Relaxed structures: HfC

In HfC, a fraction x of the C atoms was replaced by Ge. Every composition used one cell of 8 atoms with 4 of these sites, and the atoms and the lattice relaxed.

Hf4GeC3 (Pm-3m), relaxed in PBEsol (VASP):
{"group": "Pm-3m", "cell": {"a": 4.822}, "sites": [["C", "3d", 0, 0, 0.5], ["Ge", "1b", 0.5, 0.5, 0.5], ["Hf", "1a", 0, 0, 0], ["Hf", "3c", 0, 0.5, 0.5]]}

Hf4GeC3 (Pm-3m), relaxed in LDA (GPAW):
{"group": "Pm-3m", "cell": {"a": 4.791}, "sites": [["C", "3d", 0, 0, 0.5], ["Ge", "1b", 0.5, 0.5, 0.5], ["Hf", "1a", 0, 0, 0], ["Hf", "3c", 0, 0.5, 0.5]]}

Hf4GeC3 (Pm-3m), relaxed in MS2 (GPAW):
{"group": "Pm-3m", "cell": {"a": 4.837}, "sites": [["C", "3d", 0, 0, 0.5], ["Ge", "1b", 0.5, 0.5, 0.5], ["Hf", "1a", 0, 0, 0], ["Hf", "3c", 0, 0.5, 0.5]]}

Hf2GeC (P4/mmm), relaxed in r2SCAN (VASP):
{"group": "P4/mmm", "cell": {"a": 3.568, "c": 5.075}, "sites": [["C", "1c", 0.5, 0.5, 0], ["Ge", "1b", 0, 0, 0.5], ["Hf", "1a", 0, 0, 0], ["Hf", "1d", 0.5, 0.5, 0.5]]}

Hf2GeC (P4/mmm), relaxed in PBEsol (VASP):
{"group": "P4/mmm", "cell": {"a": 3.545, "c": 5.038}, "sites": [["C", "1c", 0.5, 0.5, 0], ["Ge", "1b", 0, 0, 0.5], ["Hf", "1a", 0, 0, 0], ["Hf", "1d", 0.5, 0.5, 0.5]]}

Hf4Ge3C (Pm-3m), unstable to distortion according to a learned potential, relaxed in PBEsol (VASP):
{"group": "Pm-3m", "cell": {"a": 5.203}, "sites": [["C", "1a", 0, 0, 0], ["Ge", "3c", 0, 0.5, 0.5], ["Hf", "1b", 0.5, 0.5, 0.5], ["Hf", "3d", 0, 0, 0.5]]}

HfGe (Fm-3m), relaxed in LDA (GPAW):
{"group": "Fm-3m", "cell": {"a": 5.325}, "sites": [["Ge", "4b", 0, 0, 0.5], ["Hf", "4a", 0, 0, 0]]}
